Relaxed structures: La6GeSb2

In La6GeSb2, every Sb atom was replaced by As, Pb or Bi. Each began in the structure of La6GeSb2, and the atoms and the lattice relaxed within its symmetry.

La6GeSb2 (Amm2), relaxed in PBEsol (our DFT code):
{"group": "Amm2", "cell": {"a": 4.424, "b": 14.533, "c": 8.48}, "sites": [["Ge", "2a", 0, 0, 0.4888], ["La", "2a", 0, 0, 0.9962], ["La", "2b", 0.5, 0, 0.7316], ["La", "4d", 0, 0.2018, 0.6513], ["La", "4e", 0.5, 0.1036, 0.3108], ["Sb", "4e", 0.5, 0.1827, 0.9436]]}

La6GeSb2 (Amm2), relaxed in r2SCAN+D3(BJ) (VASP):
{"group": "Amm2", "cell": {"a": 4.505, "b": 14.749, "c": 8.492}, "sites": [["Ge", "2a", 0, 0, 0.5088], ["La", "2a", 0, 0, 0.9987], ["La", "2b", 0.5, 0, 0.2639], ["La", "4d", 0, 0.1998, 0.351], ["La", "4e", 0.5, 0.1009, 0.6913], ["Sb", "4e", 0.5, 0.1848, 0.058]]}

La6GeAs2 (started in Amm2), relaxed in PBEsol (our DFT code) (doubtful: it relaxed to a cell whose proportions differ from the given one's by over 8%):
{"group": "P-62m", "cell": {"a": 8.191, "c": 4.265}, "sites": [["As", "2d", "1/3", "2/3", 0.5], ["Ge", "1a", 0, 0, 0], ["La", "3f", 0, 0.4285, 0], ["La", "3g", 0, 0.7408, 0.5]]}

La6GePb2 (Amm2), relaxed in PBEsol (our DFT code):
{"group": "Amm2", "cell": {"a": 4.408, "b": 14.622, "c": 8.696}, "sites": [["Ge", "2a", 0, 0, 0.49], ["La", "2a", 0, 0, 0.9898], ["La", "2b", 0.5, 0, 0.7324], ["La", "4d", 0, 0.1969, 0.6511], ["La", "4e", 0.5, 0.1033, 0.3098], ["Pb", "4e", 0.5, 0.1838, 0.9469]]}

La6GeBi2 (Amm2), relaxed in PBEsol (our DFT code):
{"group": "Amm2", "cell": {"a": 4.438, "b": 14.816, "c": 8.565}, "sites": [["Bi", "4e", 0.5, 0.1837, 0.9439], ["Ge", "2a", 0, 0, 0.4906], ["La", "2a", 0, 0, 0.9986], ["La", "2b", 0.5, 0, 0.7322], ["La", "4d", 0, 0.1971, 0.6477], ["La", "4e", 0.5, 0.1007, 0.3117]]}

La6GeBi2 (Amm2), relaxed in r2SCAN+D3(BJ) (VASP):
{"group": "Amm2", "cell": {"a": 4.517, "b": 15.028, "c": 8.574}, "sites": [["Bi", "4e", 0.5, 0.1851, 0.0576], ["Ge", "2a", 0, 0, 0.5076], ["La", "2a", 0, 0, 0.9964], ["La", "2b", 0.5, 0, 0.2643], ["La", "4d", 0, 0.1963, 0.3544], ["La", "4e", 0.5, 0.099, 0.6898]]}

La6GePb2 (Amm2), held on the lattice of La6GeSb2, relaxed in r2SCAN (our DFT code):
{"group": "Amm2", "cell": {"a": 4.54, "b": 14.856, "c": 8.541}, "sites": [["Ge", "2a", 0, 0, 0.5105], ["La", "2a", 0, 0, 0.0058], ["La", "2b", 0.5, 0, 0.266], ["La", "4d", 0, 0.1974, 0.3489], ["La", "4e", 0.5, 0.1016, 0.6914], ["Pb", "4e", 0.5, 0.1851, 0.0546]]}

La6GePb2 (Amm2), held on the lattice of La6GeSb2, relaxed in PBEsol (our DFT code):
{"group": "Amm2", "cell": {"a": 4.424, "b": 14.533, "c": 8.48}, "sites": [["Ge", "2a", 0, 0, 0.4874], ["La", "2a", 0, 0, 0.9934], ["La", "2b", 0.5, 0, 0.7316], ["La", "4d", 0, 0.1973, 0.6506], ["La", "4e", 0.5, 0.1036, 0.3104], ["Pb", "4e", 0.5, 0.1837, 0.9468]]}
